Relaxed structures: In4Al2PAs5

In In4Al2PAs5, every As atom was replaced by N or Sb. Each began in the structure of In4Al2PAs5, and the atoms and the lattice relaxed within its symmetry.

In4Al2PAs5 (P3m1), relaxed in PBEsol+D3(BJ) (VASP):
{"group": "P3m1", "cell": {"a": 4.13, "c": 20.418}, "sites": [["Al", "1a", 0, 0, 0.1703], ["Al", "1c", "2/3", "1/3", 0.6652], ["As", "1a", 0, 0, 0.6297], ["As", "1a", 0, 0, 0.9593], ["As", "1c", "2/3", "1/3", 0.1344], ["As", "1c", "2/3", "1/3", 0.4545], ["As", "1c", "2/3", "1/3", 0.7848], ["In", "1a", 0, 0, 0.5017], ["In", "1a", 0, 0, 0.8321], ["In", "1c", "2/3", "1/3", 0.0064], ["In", "1c", "2/3", "1/3", 0.327], ["P", "1a", 0, 0, 0.2857]]}

In4Al2PAs5 (P3m1), relaxed in r2SCAN+rVV10 (our DFT code):
{"group": "P3m1", "cell": {"a": 4.165, "c": 20.61}, "sites": [["Al", "1a", 0, 0, 0.1704], ["Al", "1c", "2/3", "1/3", 0.6657], ["As", "1a", 0, 0, 0.6298], ["As", "1a", 0, 0, 0.9591], ["As", "1c", "2/3", "1/3", 0.1341], ["As", "1c", "2/3", "1/3", 0.4547], ["As", "1c", "2/3", "1/3", 0.7848], ["In", "1a", 0, 0, 0.5017], ["In", "1a", 0, 0, 0.8319], ["In", "1c", "2/3", "1/3", 0.0061], ["In", "1c", "2/3", "1/3", 0.3273], ["P", "1a", 0, 0, 0.2855]]}

In4Al2PAs5 (P3m1), relaxed in mBEEF (VASP):
{"group": "P3m1", "cell": {"a": 4.182, "c": 20.672}, "sites": [["Al", "1a", 0, 0, 0.1706], ["Al", "1c", "2/3", "1/3", 0.6658], ["As", "1a", 0, 0, 0.6298], ["As", "1a", 0, 0, 0.9592], ["As", "1c", "2/3", "1/3", 0.1342], ["As", "1c", "2/3", "1/3", 0.4548], ["As", "1c", "2/3", "1/3", 0.7848], ["In", "1a", 0, 0, 0.5015], ["In", "1a", 0, 0, 0.8317], ["In", "1c", "2/3", "1/3", 0.0059], ["In", "1c", "2/3", "1/3", 0.3272], ["P", "1a", 0, 0, 0.2854]]}

In4Al2PN5 (P3m1), relaxed in r2SCAN (our DFT code):
{"group": "P3m1", "cell": {"a": 3.457, "c": 17.599}, "sites": [["Al", "1a", 0, 0, 0.1415], ["Al", "1c", "2/3", "1/3", 0.6752], ["In", "1a", 0, 0, 0.5218], ["In", "1a", 0, 0, 0.8234], ["In", "1c", "2/3", "1/3", 0.3562], ["In", "1c", "2/3", "1/3", 0.9891], ["N", "1a", 0, 0, 0.6464], ["N", "1a", 0, 0, 0.9469], ["N", "1c", "2/3", "1/3", 0.1155], ["N", "1c", "2/3", "1/3", 0.477], ["N", "1c", "2/3", "1/3", 0.7812], ["P", "1a", 0, 0, 0.2769]]}

In4Al2PN5 (P3m1), relaxed in PBEsol (our DFT code):
{"group": "P3m1", "cell": {"a": 3.448, "c": 17.571}, "sites": [["Al", "1a", 0, 0, 0.141], ["Al", "1c", "2/3", "1/3", 0.6748], ["In", "1a", 0, 0, 0.5218], ["In", "1a", 0, 0, 0.8237], ["In", "1c", "2/3", "1/3", 0.3564], ["In", "1c", "2/3", "1/3", 0.9893], ["N", "1a", 0, 0, 0.6462], ["N", "1a", 0, 0, 0.9471], ["N", "1c", "2/3", "1/3", 0.1155], ["N", "1c", "2/3", "1/3", 0.4771], ["N", "1c", "2/3", "1/3", 0.7814], ["P", "1a", 0, 0, 0.2767]]}

In4Al2PN5 (P3m1), relaxed in r2SCAN+rVV10 (our DFT code):
{"group": "P3m1", "cell": {"a": 3.447, "c": 17.57}, "sites": [["Al", "1a", 0, 0, 0.1414], ["Al", "1c", "2/3", "1/3", 0.6751], ["In", "1a", 0, 0, 0.5219], ["In", "1a", 0, 0, 0.8236], ["In", "1c", "2/3", "1/3", 0.3563], ["In", "1c", "2/3", "1/3", 0.9891], ["N", "1a", 0, 0, 0.6464], ["N", "1a", 0, 0, 0.9469], ["N", "1c", "2/3", "1/3", 0.1154], ["N", "1c", "2/3", "1/3", 0.477], ["N", "1c", "2/3", "1/3", 0.7812], ["P", "1a", 0, 0, 0.2767]]}

In4Al2PN5 (P3m1), relaxed in mBEEF (VASP):
{"group": "P3m1", "cell": {"a": 3.459, "c": 17.582}, "sites": [["Al", "1a", 0, 0, 0.1423], ["Al", "1c", "2/3", "1/3", 0.675], ["In", "1a", 0, 0, 0.5214], ["In", "1a", 0, 0, 0.8231], ["In", "1c", "2/3", "1/3", 0.3556], ["In", "1c", "2/3", "1/3", 0.9894], ["N", "1a", 0, 0, 0.6464], ["N", "1a", 0, 0, 0.947], ["N", "1c", "2/3", "1/3", 0.1161], ["N", "1c", "2/3", "1/3", 0.4766], ["N", "1c", "2/3", "1/3", 0.7809], ["P", "1a", 0, 0, 0.2772]]}

In4Al2PSb5 (P3m1), relaxed in r2SCAN (our DFT code):
{"group": "P3m1", "cell": {"a": 4.457, "c": 22.044}, "sites": [["Al", "1a", 0, 0, 0.1786], ["Al", "1c", "2/3", "1/3", 0.6639], ["In", "1a", 0, 0, 0.4967], ["In", "1a", 0, 0, 0.8341], ["In", "1c", "2/3", "1/3", 0.0105], ["In", "1c", "2/3", "1/3", 0.3197], ["P", "1a", 0, 0, 0.2867], ["Sb", "1a", 0, 0, 0.6256], ["Sb", "1a", 0, 0, 0.962], ["Sb", "1c", "2/3", "1/3", 0.1388], ["Sb", "1c", "2/3", "1/3", 0.4488], ["Sb", "1c", "2/3", "1/3", 0.7856]]}

In4Al2PSb5 (P3m1), relaxed in PBEsol (our DFT code):
{"group": "P3m1", "cell": {"a": 4.436, "c": 21.917}, "sites": [["Al", "1a", 0, 0, 0.1785], ["Al", "1c", "2/3", "1/3", 0.6637], ["In", "1a", 0, 0, 0.4965], ["In", "1a", 0, 0, 0.8342], ["In", "1c", "2/3", "1/3", 0.0106], ["In", "1c", "2/3", "1/3", 0.3196], ["P", "1a", 0, 0, 0.2872], ["Sb", "1a", 0, 0, 0.6254], ["Sb", "1a", 0, 0, 0.9621], ["Sb", "1c", "2/3", "1/3", 0.1389], ["Sb", "1c", "2/3", "1/3", 0.4487], ["Sb", "1c", "2/3", "1/3", 0.7856]]}

In4Al2PSb5 (P3m1), relaxed in PBEsol+D3(BJ) (VASP):
{"group": "P3m1", "cell": {"a": 4.389, "c": 21.707}, "sites": [["Al", "1a", 0, 0, 0.1787], ["Al", "1c", "2/3", "1/3", 0.6635], ["In", "1a", 0, 0, 0.4966], ["In", "1a", 0, 0, 0.8344], ["In", "1c", "2/3", "1/3", 0.0108], ["In", "1c", "2/3", "1/3", 0.3194], ["P", "1a", 0, 0, 0.2876], ["Sb", "1a", 0, 0, 0.6252], ["Sb", "1a", 0, 0, 0.9621], ["Sb", "1c", "2/3", "1/3", 0.1389], ["Sb", "1c", "2/3", "1/3", 0.4483], ["Sb", "1c", "2/3", "1/3", 0.7855]]}

In4Al2PSb5 (P3m1), relaxed in r2SCAN+rVV10 (our DFT code):
{"group": "P3m1", "cell": {"a": 4.436, "c": 21.959}, "sites": [["Al", "1a", 0, 0, 0.1786], ["Al", "1c", "2/3", "1/3", 0.6638], ["In", "1a", 0, 0, 0.4967], ["In", "1a", 0, 0, 0.8343], ["In", "1c", "2/3", "1/3", 0.0106], ["In", "1c", "2/3", "1/3", 0.3198], ["P", "1a", 0, 0, 0.2869], ["Sb", "1a", 0, 0, 0.6255], ["Sb", "1a", 0, 0, 0.9619], ["Sb", "1c", "2/3", "1/3", 0.1387], ["Sb", "1c", "2/3", "1/3", 0.4487], ["Sb", "1c", "2/3", "1/3", 0.7855]]}

In4Al2PSb5 (P3m1), relaxed in mBEEF (VASP):
{"group": "P3m1", "cell": {"a": 4.453, "c": 21.989}, "sites": [["Al", "1a", 0, 0, 0.1783], ["Al", "1c", "2/3", "1/3", 0.6643], ["In", "1a", 0, 0, 0.4968], ["In", "1a", 0, 0, 0.8341], ["In", "1c", "2/3", "1/3", 0.0098], ["In", "1c", "2/3", "1/3", 0.3198], ["P", "1a", 0, 0, 0.2864], ["Sb", "1a", 0, 0, 0.6259], ["Sb", "1a", 0, 0, 0.962], ["Sb", "1c", "2/3", "1/3", 0.1383], ["Sb", "1c", "2/3", "1/3", 0.4493], ["Sb", "1c", "2/3", "1/3", 0.7862]]}

In4Al2PSb5 (P3m1), held on the lattice of In4Al2PAs5, relaxed in r2SCAN (our DFT code):
{"group": "P3m1", "cell": {"a": 4.181, "c": 20.675}, "sites": [["Al", "1a", 0, 0, 0.1784], ["Al", "1c", "2/3", "1/3", 0.6624], ["In", "1a", 0, 0, 0.4979], ["In", "1a", 0, 0, 0.8345], ["In", "1c", "2/3", "1/3", 0.0117], ["In", "1c", "2/3", "1/3", 0.3191], ["P", "1a", 0, 0, 0.2883], ["Sb", "1a", 0, 0, 0.626], ["Sb", "1a", 0, 0, 0.9616], ["Sb", "1c", "2/3", "1/3", 0.1396], ["Sb", "1c", "2/3", "1/3", 0.4477], ["Sb", "1c", "2/3", "1/3", 0.7838]]}

In4Al2PSb5 (P3m1), held on the lattice of In4Al2PAs5, relaxed in PBEsol (our DFT code):
{"group": "P3m1", "cell": {"a": 4.169, "c": 20.595}, "sites": [["Al", "1a", 0, 0, 0.1789], ["Al", "1c", "2/3", "1/3", 0.6619], ["In", "1a", 0, 0, 0.4975], ["In", "1a", 0, 0, 0.8346], ["In", "1c", "2/3", "1/3", 0.0122], ["In", "1c", "2/3", "1/3", 0.3183], ["P", "1a", 0, 0, 0.2892], ["Sb", "1a", 0, 0, 0.6257], ["Sb", "1a", 0, 0, 0.9618], ["Sb", "1c", "2/3", "1/3", 0.1401], ["Sb", "1c", "2/3", "1/3", 0.4471], ["Sb", "1c", "2/3", "1/3", 0.7837]]}

In4Al2PSb5 (P3m1), held on the lattice of In4Al2PAs5, relaxed in r2SCAN+rVV10 (our DFT code):
{"group": "P3m1", "cell": {"a": 4.165, "c": 20.611}, "sites": [["Al", "1a", 0, 0, 0.1785], ["Al", "1c", "2/3", "1/3", 0.6623], ["In", "1a", 0, 0, 0.4979], ["In", "1a", 0, 0, 0.8346], ["In", "1c", "2/3", "1/3", 0.0119], ["In", "1c", "2/3", "1/3", 0.319], ["P", "1a", 0, 0, 0.2885], ["Sb", "1a", 0, 0, 0.626], ["Sb", "1a", 0, 0, 0.9616], ["Sb", "1c", "2/3", "1/3", 0.1396], ["Sb", "1c", "2/3", "1/3", 0.4475], ["Sb", "1c", "2/3", "1/3", 0.7837]]}

In4Al2PSb5 (P3m1), held on the lattice of In4Al2PAs5, relaxed in mBEEF (VASP):
{"group": "P3m1", "cell": {"a": 4.182, "c": 20.672}, "sites": [["Al", "1a", 0, 0, 0.1784], ["Al", "1c", "2/3", "1/3", 0.6626], ["In", "1a", 0, 0, 0.4976], ["In", "1a", 0, 0, 0.8344], ["In", "1c", "2/3", "1/3", 0.0112], ["In", "1c", "2/3", "1/3", 0.3197], ["P", "1a", 0, 0, 0.2882], ["Sb", "1a", 0, 0, 0.6256], ["Sb", "1a", 0, 0, 0.9616], ["Sb", "1c", "2/3", "1/3", 0.1389], ["Sb", "1c", "2/3", "1/3", 0.4482], ["Sb", "1c", "2/3", "1/3", 0.7845]]}
